Relaxed structures: K2Hg3Ge2S8

In K2Hg3Ge2S8, every Ge atom was replaced by Si, Sn or Pb. Each began in the structure of K2Hg3Ge2S8, and the atoms and the lattice relaxed within its symmetry.

K2Hg3Ge2S8 (C2), relaxed in r2SCAN+D3(BJ) (VASP):
{"group": "C2", "cell": {"a": 9.721, "b": 8.216, "c": 9.675, "beta": 93.81}, "sites": [["Ge", "4c", 0.235, 0.3376, 0.2665], ["Hg", "2a", 0, 0.4795, 0], ["Hg", "2b", 0, 0.163, 0.5], ["Hg", "2b", 0, 0.6489, 0.5], ["K", "4c", 0.2243, 0.8411, 0.2364], ["S", "4c", 0.0412, 0.1911, 0.2544], ["S", "4c", 0.0759, 0.6841, 0.7427], ["S", "4c", 0.2378, 0.4836, 0.0704], ["S", "4c", 0.2495, 0.4848, 0.4539]]}

K2Hg3Si2S8 (C2), relaxed in r2SCAN+D3(BJ) (VASP):
{"group": "C2", "cell": {"a": 9.596, "b": 8.157, "c": 9.574, "beta": 93.91}, "sites": [["Hg", "2a", 0, 0.479, 0], ["Hg", "2b", 0, 0.1606, 0.5], ["Hg", "2b", 0, 0.6477, 0.5], ["K", "4c", 0.2234, 0.8423, 0.2344], ["S", "4c", 0.0461, 0.1971, 0.2533], ["S", "4c", 0.0815, 0.6905, 0.7436], ["S", "4c", 0.2398, 0.4782, 0.0774], ["S", "4c", 0.2491, 0.4786, 0.4497], ["Si", "4c", 0.2346, 0.3377, 0.2675]]}

K2Hg3Sn2S8 (C2), relaxed in r2SCAN+D3(BJ) (VASP):
{"group": "C2", "cell": {"a": 9.946, "b": 8.372, "c": 9.863, "beta": 93.21}, "sites": [["Hg", "2a", 0, 0.4868, 0], ["Hg", "2b", 0, 0.1602, 0.5], ["Hg", "2b", 0, 0.6463, 0.5], ["K", "4c", 0.2284, 0.8394, 0.2399], ["S", "4c", 0.0319, 0.18, 0.257], ["S", "4c", 0.0628, 0.6775, 0.7412], ["S", "4c", 0.2344, 0.4931, 0.0566], ["S", "4c", 0.248, 0.4942, 0.4624], ["Sn", "4c", 0.2356, 0.3372, 0.2642]]}

K2Hg3Pb2S8 (C2), relaxed in r2SCAN+D3(BJ) (VASP):
{"group": "C2", "cell": {"a": 10.099, "b": 8.406, "c": 9.974, "beta": 92.78}, "sites": [["Hg", "2a", 0, 0.4934, 0], ["Hg", "2b", 0, 0.1591, 0.5], ["Hg", "2b", 0, 0.6451, 0.5], ["K", "4c", 0.231, 0.8377, 0.2436], ["Pb", "4c", 0.2358, 0.3366, 0.261], ["S", "4c", 0.0268, 0.1709, 0.2598], ["S", "4c", 0.0555, 0.6716, 0.7393], ["S", "4c", 0.2316, 0.5001, 0.0466], ["S", "4c", 0.2462, 0.5024, 0.4645]]}

K2Hg3Si2S8 (C2), held on the lattice of K2Hg3Ge2S8, relaxed in PBEsol (Quantum ESPRESSO):
{"group": "C2", "cell": {"a": 9.642, "b": 8.324, "c": 9.657, "beta": 94.34}, "sites": [["Hg", "2a", 0, 0.4741, 0], ["Hg", "2b", 0, 0.1602, 0.5], ["Hg", "2b", 0, 0.6445, 0.5], ["K", "4c", 0.2192, 0.845, 0.2345], ["S", "4c", 0.0431, 0.1997, 0.2579], ["S", "4c", 0.0852, 0.6908, 0.7399], ["S", "4c", 0.2357, 0.4742, 0.0818], ["S", "4c", 0.2482, 0.4812, 0.4519], ["Si", "4c", 0.2321, 0.3377, 0.2731]]}

K2Hg3Si2S8 (C2), held on the lattice of K2Hg3Ge2S8, relaxed in r2SCAN+D3(BJ) (VASP):
{"group": "C2", "cell": {"a": 9.721, "b": 8.217, "c": 9.674, "beta": 93.81}, "sites": [["Hg", "2a", 0, 0.4748, 0], ["Hg", "2b", 0, 0.1635, 0.5], ["Hg", "2b", 0, 0.6509, 0.5], ["K", "4c", 0.2227, 0.8413, 0.2361], ["S", "4c", 0.0472, 0.1965, 0.2569], ["S", "4c", 0.0843, 0.692, 0.7408], ["S", "4c", 0.236, 0.4739, 0.0786], ["S", "4c", 0.247, 0.4819, 0.4476], ["Si", "4c", 0.2331, 0.3378, 0.2697]]}
